Crystal record: BaIrCuZn (R3m)

This crystal was derived from SrIrCuZn (R3m) by replacing Sr by Ba.

The geometry is from PBEsol (our DFT code, 420 eV cutoff) under symmetry constraints. Values from the hybrid HSE06 (our DFT code), the machine-learned potential MACE-MPA-0 and r2SCAN (our DFT code) follow a separate relaxation.

Computing times, on virtual CPUs of a shared AMD EPYC server
Method | k-points | One run
PBEsol (our DFT code) | 10×10×10 | 47 s on 1 CPU
r2SCAN (our DFT code) | 10×10×10 | 50 s on 1 CPU
v2-sregTM (VASP) | 10×10×10 | not given
HSE06 (our DFT code) | 8×8×8 | 57 s on 4 CPUs
MACE-MPA-0 | n/a | under 1 s on 1 CPU
One run is the wall time to compute the 4-atom cell from scratch, at fixed geometry with those k-points, plus any analysis of its bands, orbitals and charges, which differs between methods.

The Fermi velocity is from interpolated bands, which at times puts it 10 to 20% too low. HSE06 tends to make a metal's bands too wide and its moments too large, so a GGA is often nearer to measurement. The density of states is a broadened average over interpolated bands, and can be 20% or more from the value at the Fermi level itself.

The crystal is trigonal (R3m). Its primitive cell in JSON:
{"lattice_angstrom": [[3.76, 0.0, -2.1708], [0.0, 0.0, -4.3416], [1.2533, 5.4122, 2.1708]], "species": ["Cu", "Zn", "Ba", "Ir"], "fractional": [[0.1816, 0.6369, 0.4553], [0.4901, 0.0198, 0.5296], [0.9994, 0.0013, 0.0019], [0.8122, 0.3755, 0.5633]]}

Property | PBEsol | HSE06 | MACE-MPA-0 | r2SCAN
Formation energy (eV/atom) | −0.144 | −0.203 | −0.181 | −0.233
Volume per atom (Å³) | 22.09 | 22.99 | 23.30 | 22.75
Bulk modulus (GPa) | 70 | n/a | 63 | 70
Density of states at E_F (states/eV per atom) | 0.49 | 0.38 | n/a | 0.47
Shear modulus (GPa) | 26 | n/a | 26 | 25
Debye temperature from elasticity (K) | 207 | n/a | 207 | 204
Highest phonon at Γ (cm⁻¹) | 233 | 216 | 200 | 227
Mean Fermi velocity (10⁵ m/s) | 4.5 | 5.8 | n/a | 4.8

It has no band gap in PBEsol. It has none in HSE06 either.

At 0 K, PBEsol finds no imaginary vibration at the zone centre.